Relaxed structures: GeBiSbTe4

In a sheet of GeBiSbTe4, every Bi atom was replaced by Sc, Ga, Y or In. Each began in the structure of GeBiSbTe4, and the atoms and the in-plane lattice relaxed within its symmetry.

A sheet of GeBiSbTe4, relaxed in PBE:
7
Lattice="4.3083 0 0 -2.1542 3.7311 0 0 0 24.2717" pbc="T T F"
Te 0 0 6.499
Ge 2.154 1.244 7.89
Te 0 2.487 10.124
Bi 0 0 11.934
Te 2.154 1.244 14.06
Sb 0 2.487 16.063
Te 0 0 17.76

A sheet of GeScSbTe4, relaxed in PBE:
7
Lattice="4.1818 0 0 -2.0909 3.6216 0 0 0 24.0589" pbc="T T F"
Te 0 0 6.238
Ge 2.091 1.207 7.698
Te 0 2.414 10.401
Sc 0 0 11.956
Te 2.091 1.207 13.802
Sb 0 2.414 15.927
Te 0 0 17.646

A sheet of GeGaSbTe4, unstable to distortion according to a learned potential, relaxed in PBE:
7
Lattice="4.1787 0 0 -2.0894 3.6189 0 0 0 23.893" pbc="T T F"
Te 0 0 6.573
Ge 2.089 1.206 8.026
Te 0 2.413 10.294
Ga 0 0 11.719
Te 2.089 1.206 13.529
Sb 0 2.413 15.598
Te 0 0 17.358

A sheet of GeYSbTe4, relaxed in PBE:
7
Lattice="4.2763 0 0 -2.1381 3.7034 0 0 0 24.2645" pbc="T T F"
Te 0 0 6.271
Ge 2.138 1.234 7.691
Te 0 2.469 10.36
Y 0 0 12.052
Te 2.138 1.234 14.053
Sb 0 2.469 16.143
Te 0 0 17.81

A sheet of GeInSbTe4, relaxed in PBE:
7
Lattice="4.2837 0 0 -2.1418 3.7098 0 0 0 24.1319" pbc="T T F"
Te 0 0 6.623
Ge 2.142 1.237 8.022
Te 0 2.473 10.286
In 0 0 11.85
Te 2.142 1.237 13.793
Sb 0 2.473 15.825
Te 0 0 17.523

A sheet of GeInSbTe4, held on the lattice of GeBiSbTe4, relaxed in PBE:
7
Lattice="4.3075 0 0 -2.1538 3.7304 0 0 0 24.2717" pbc="T T F"
Te 0 0 6.721
Ge 2.154 1.243 8.108
Te 0 2.487 10.352
In 0 0 11.904
Te 2.154 1.243 13.84
Sb 0 2.487 15.862
Te 0 0 17.545
